Relaxed structures: Ba2CaB2S6

In Ba2CaB2S6, a fraction x of the S atoms was replaced by Se. Every composition used one cell of 11 atoms with 6 of these sites, and the atoms and the lattice relaxed.

Ba2CaB2S6 (C2/m), relaxed in HISS:
{"group": "C2/m", "cell": {"a": 11.499, "b": 6.537, "c": 8.024, "beta": 118.9}, "sites": [["B", "4i", 0.0469, 0.5, 0.7504], ["Ba", "4i", 0.2071, 0, 0.7045], ["Ca", "2a", 0, 0, 0], ["S", "4i", 0.2243, 0.5, 0.8474], ["S", "8j", 0.0447, 0.2622, 0.2986]]}

Ba2CaB2SeS5 (Cm), relaxed in PBEsol:
{"group": "Cm", "cell": {"a": 11.512, "b": 6.514, "c": 7.911, "beta": 118.52}, "sites": [["B", "2a", 0.0451, 0.5, 0.7482], ["B", "2a", 0.4623, 0, 0.2564], ["Ba", "2a", 0.2067, 0, 0.701], ["Ba", "2a", 0.2927, 0.5, 0.2973], ["Ca", "2a", 0.4911, 0.5, 0.9939], ["S", "2a", 0.2229, 0.5, 0.8434], ["S", "4b", 0.0501, 0.2588, 0.3035], ["S", "4b", 0.4538, 0.24, 0.698], ["Se", "2a", 0.2713, 0, 0.1569]]}

Ba2CaB2SeS5 (Cm), relaxed in r2SCAN:
{"group": "Cm", "cell": {"a": 11.687, "b": 6.603, "c": 8.03, "beta": 118.72}, "sites": [["B", "2a", 0.0465, 0.5, 0.7509], ["B", "2a", 0.461, 0, 0.2539], ["Ba", "2a", 0.2067, 0, 0.7003], ["Ba", "2a", 0.2926, 0.5, 0.2978], ["Ca", "2a", 0.4915, 0.5, 0.994], ["S", "2a", 0.2219, 0.5, 0.8421], ["S", "4b", 0.0476, 0.2618, 0.2992], ["S", "4b", 0.4561, 0.237, 0.7026], ["Se", "2a", 0.2723, 0, 0.1571]]}

Ba2CaB2Se4S2 (P-1), relaxed in r2SCAN:
{"group": "P-1", "cell": {"a": 6.768, "b": 6.832, "c": 8.16, "alpha": 65.7, "beta": 66.25, "gamma": 61.09}, "sites": [["B", "2i", 0.444, 0.3341, 0.748], ["Ba", "2i", 0.2191, 0.2891, 0.2959], ["Ca", "1a", 0, 0, 0], ["S", "2i", 0.3037, 0.1992, 0.7053], ["Se", "2i", 0.2143, 0.7934, 0.3067], ["Se", "2i", 0.2673, 0.6071, 0.8433]]}

Ba2CaB2Se4S2 (P-1), relaxed in HISS:
{"group": "P-1", "cell": {"a": 6.722, "b": 6.8, "c": 8.17, "alpha": 65.87, "beta": 66.77, "gamma": 61.1}, "sites": [["B", "2i", 0.4442, 0.333, 0.7477], ["Ba", "2i", 0.2179, 0.29, 0.2977], ["Ca", "1a", 0, 0, 0], ["S", "2i", 0.3036, 0.1973, 0.7058], ["Se", "2i", 0.2145, 0.7929, 0.3084], ["Se", "2i", 0.2683, 0.6023, 0.8456]]}

Ba2CaB2Se6 (C2/m), relaxed in HISS:
{"group": "C2/m", "cell": {"a": 12.012, "b": 6.871, "c": 8.376, "beta": 118.73}, "sites": [["B", "4i", 0.0438, 0.5, 0.749], ["Ba", "4i", 0.2061, 0, 0.7083], ["Ca", "2a", 0, 0, 0], ["Se", "4i", 0.2255, 0.5, 0.8486], ["Se", "8j", 0.0504, 0.2578, 0.3032]]}
